Relaxed structures: Ba2Au3

One point defect at a time was put into Ba2Au3: Ba vacancy; O interstitial. The perfect cell has 35 atoms. Its lattice was held, and the atoms relaxed.

A neutral Ba vacancy in Ba2Au3 (R-3m), 35-atom cell, relaxed in r2SCAN:
{"group": "R3", "cell": {"a": 12.742, "c": 23.952}, "sites": [["Au", "3a", 0, 0, 0.1437], ["Au", "3a", 0, 0, 0.3103], ["Au", "3a", 0, 0, 0.9755], ["Au", "9b", 0.0469, 0.8104, 0.8092], ["Au", "9b", 0.0476, 0.8084, 0.6448], ["Au", "9b", 0.0488, 0.8107, 0.9765], ["Au", "9b", 0.1384, 0.4238, 0.1422], ["Au", "9b", 0.1427, 0.4285, 0.3114], ["Au", "9b", 0.1438, 0.4293, 0.9736], ["Ba", "3a", 0, 0, 0.7238], ["Ba", "9b", 0.0484, 0.8109, 0.3957], ["Ba", "9b", 0.0495, 0.8078, 0.2238], ["Ba", "9b", 0.1419, 0.4273, 0.7289], ["Ba", "9b", 0.1428, 0.427, 0.5575]]}

A neutral Ba vacancy in Ba2Au3 (R-3m), 35-atom cell, relaxed in PBEsol:
{"group": "R3", "cell": {"a": 12.595, "c": 23.224}, "sites": [["Au", "3a", 0, 0, 0.6909], ["Au", "3a", 0, 0, 0.872], ["Au", "3a", 0, 0, 0.9993], ["Au", "9b", 0.0403, 0.2364, 0.6925], ["Au", "9b", 0.0408, 0.2256, 0.5048], ["Au", "9b", 0.0448, 0.2297, 0.3772], ["Au", "9b", 0.1369, 0.7136, 0.0247], ["Au", "9b", 0.1472, 0.7194, 0.6848], ["Au", "9b", 0.1494, 0.7088, 0.862], ["Ba", "3a", 0, 0, 0.2869], ["Ba", "9b", 0.0453, 0.2586, 0.9345], ["Ba", "9b", 0.0469, 0.2243, 0.1071], ["Ba", "9b", 0.138, 0.7018, 0.4464], ["Ba", "9b", 0.1468, 0.7111, 0.2682]]}

A neutral O interstitial in Ba2Au3 (R-3m), 35-atom cell, relaxed in r2SCAN:
{"group": "R3", "cell": {"a": 12.742, "c": 23.952}, "sites": [["Au", "3a", 0, 0, 0.163], ["Au", "3a", 0, 0, 0.8498], ["Au", "3a", 0, 0, 0.9979], ["Au", "9b", 0.0456, 0.8072, 0.8367], ["Au", "9b", 0.0471, 0.8104, 0.5017], ["Au", "9b", 0.0494, 0.7882, 0.6611], ["Au", "9b", 0.1391, 0.4333, 0.0027], ["Au", "9b", 0.1421, 0.4286, 0.1683], ["Au", "9b", 0.1422, 0.4262, 0.8291], ["Ba", "3a", 0, 0, 0.4184], ["Ba", "3a", 0, 0, 0.5979], ["Ba", "9b", 0.0446, 0.8148, 0.2507], ["Ba", "9b", 0.053, 0.8114, 0.0804], ["Ba", "9b", 0.1348, 0.4257, 0.5858], ["Ba", "9b", 0.1696, 0.4619, 0.4097], ["O", "3a", 0, 0, 0.7051]]}

A neutral O interstitial in Ba2Au3 (R-3m), 35-atom cell, relaxed in PBEsol:
{"group": "R3", "cell": {"a": 12.595, "c": 23.224}, "sites": [["Au", "3a", 0, 0, 0.0087], ["Au", "3a", 0, 0, 0.1405], ["Au", "3a", 0, 0, 0.8408], ["Au", "9b", 0.0378, 0.2321, 0.66], ["Au", "9b", 0.0456, 0.2386, 0.5046], ["Au", "9b", 0.05, 0.2402, 0.8382], ["Au", "9b", 0.1233, 0.7121, 0.0086], ["Au", "9b", 0.1414, 0.7116, 0.8282], ["Au", "9b", 0.143, 0.712, 0.1608], ["Ba", "3a", 0, 0, 0.4038], ["Ba", "3a", 0, 0, 0.5822], ["Ba", "9b", 0.0408, 0.2474, 0.079], ["Ba", "9b", 0.0411, 0.2039, 0.2558], ["Ba", "9b", 0.1418, 0.7151, 0.5889], ["Ba", "9b", 0.1513, 0.7112, 0.4155], ["O", "3a", 0, 0, 0.2944]]}
